Crystal record: TiMoSe4 (Cm)

The starting structure is that of MoSe2 (R3m), with half of the Mo replaced by Ti in one ordered arrangement.

We optimised the atoms and lattice with plane-wave r2SCAN+D3(BJ) in our DFT code, keeping the symmetry. We then ran PBEsol (GPAW) on the result. For comparison we relaxed it with the hybrid HSE06+D3(BJ) (our DFT code) and rVV10 (our DFT code).

Computing times, on virtual CPUs of a shared AMD EPYC server
Method | k-points | One run
r2SCAN+D3(BJ) (our DFT code) | 11×6×11 | 4.1 min on 1 CPU
r2SCAN+D3(BJ) (VASP) | 11×6×11 | not given
rVV10 (our DFT code) | 11×6×11 | 2.3 min on 1 CPU
PBEsol (GPAW) | 11×6×11 | not given
r2SCAN-L (VASP) | 11×6×11 | not given
r2SCAN+SOC (our DFT code) | 11×6×11 | 5.1 min on 4 CPUs
HSE06+D3(BJ) (our DFT code) | 9×5×9 | 1.7 min on 6 CPUs
One run is the wall time to compute the 6-atom cell from scratch, at fixed geometry with those k-points, plus any analysis of its bands, orbitals and charges, which differs between methods.

HSE06+D3(BJ) (our DFT code): In tests on layered crystals, this functional made a layer's own lattice about 1% too small, and put the layers about 3% too close. HSE06+D3(BJ) tends to make a metal's bands too wide and its moments too large, so a GGA is often nearer to measurement. The density of states is a broadened average over interpolated bands, and can be 20% or more from the value at the Fermi level itself.

Property | Method and value
Formation energy (eV/atom) | r2SCAN+D3(BJ) gives −0.886, HSE06+D3(BJ) gives −0.874, rVV10 gives −0.717
Volume per atom (Å³) | r2SCAN+D3(BJ) gives 20.89, HSE06+D3(BJ) gives 19.23, rVV10 gives 21.73
Density of states at E_F (states/eV per atom) | r2SCAN+D3(BJ) gives 0.54, HSE06+D3(BJ) gives 0.24, rVV10 gives 0.66, PBEsol gives 0.61

It has no band gap in r2SCAN+D3(BJ), and the states at the Fermi level are mainly Mo d, Se p and Ti d. It has none in HSE06+D3(BJ) either. The tight-binding model GFN1-xTB has no result, as it relaxes the crystal to another structure.

data_TiMoSe4
_symmetry_space_group_name_H-M 'Cm'
_symmetry_Int_Tables_number 8
_cell_length_a 12.773
_cell_length_b 3.364
_cell_length_c 5.913
_cell_angle_alpha 90
_cell_angle_beta 99.4
_cell_angle_gamma 90
loop_
_atom_site_label
_atom_site_fract_x
_atom_site_fract_y
_atom_site_fract_z
Ti1 0.5001 0 0.8201
Se1 0.6274 0 0.2142
Se2 0.3731 0 0.1251
Se3 0.1309 0 0.7138
Se4 0.8689 0 0.6203
Mo1 0.0006 0 0.3401